Ag2RhCl6 (R-3)

The starting structure is a calculated one, made by putting other elements into a structure from the Materials Project or the Crystallography Open Database and relaxing it with the learned potential PET-OMat.

How was it computed?
Structure relaxed by r2SCAN+D3(BJ) in our DFT code. Also run on that structure: the hybrid HSE06+D3(BJ) (our DFT code). Relaxed separately: rVV10 (our DFT code).

Computing times, on virtual CPUs of a shared AMD EPYC server
Method | k-points | One run
r2SCAN+D3(BJ) (our DFT code) | 6×6×6 | 58 s on 1 CPU
r2SCAN+D3(BJ) (GPAW) | 6×6×6 | not given
rVV10 (our DFT code) | 6×6×6 | 36 s on 1 CPU
r2SCAN+D3(BJ)-ATM+SOC (our DFT code) | 6×6×6 | 72 s on 2 CPUs
HSE06+D3(BJ) (our DFT code) | 6×6×6 | 60 s on 6 CPUs
One run is the wall time to compute the 9-atom cell from scratch, at fixed geometry with those k-points, plus any analysis of its bands, orbitals and charges, which differs between methods.

HSE06+D3(BJ) tends to make a metal's bands too wide and its moments too large, so a GGA is often nearer to measurement. The density of states is a broadened average over interpolated bands, and can be 20% or more from the value at the Fermi level itself.

Where are the atoms?
{"space_group": "R-3 (No. 148, hexagonal axes)", "abc_angstrom": [6.521, 6.521, 16.319], "angles": [90, 90, 120], "sites": [["Cl", "18f", 0.0139, 0.2997, 0.0824], ["Rh", "3a", 0, 0, 0], ["Ag", "6c", 0, 0, 0.326]]}

What does the calculation predict?
Property | Method and value
Formation energy (eV/atom) | r2SCAN+D3(BJ) gives −0.726, rVV10 gives −0.693
Volume per atom (Å³) | r2SCAN+D3(BJ) gives 22.26, rVV10 gives 22.63
Bulk modulus (GPa) | rVV10 gives 28
Density of states at E_F (states/eV per atom) | r2SCAN+D3(BJ) gives 1.15, HSE06+D3(BJ) gives 1.00, rVV10 gives 1.13
Shear modulus (GPa) | rVV10 gives 8
Highest phonon at Γ (cm⁻¹) | rVV10 gives 297

It has no band gap in r2SCAN+D3(BJ), and the states at the Fermi level are mainly Cl p and Ag d. It has none in HSE06+D3(BJ) either. Local-orbital LDA in the program SIESTA disagrees on the volume per atom, giving 20.37 Å³.

What is known of its stability?
At 0 K, rVV10 finds no imaginary vibration at the zone centre.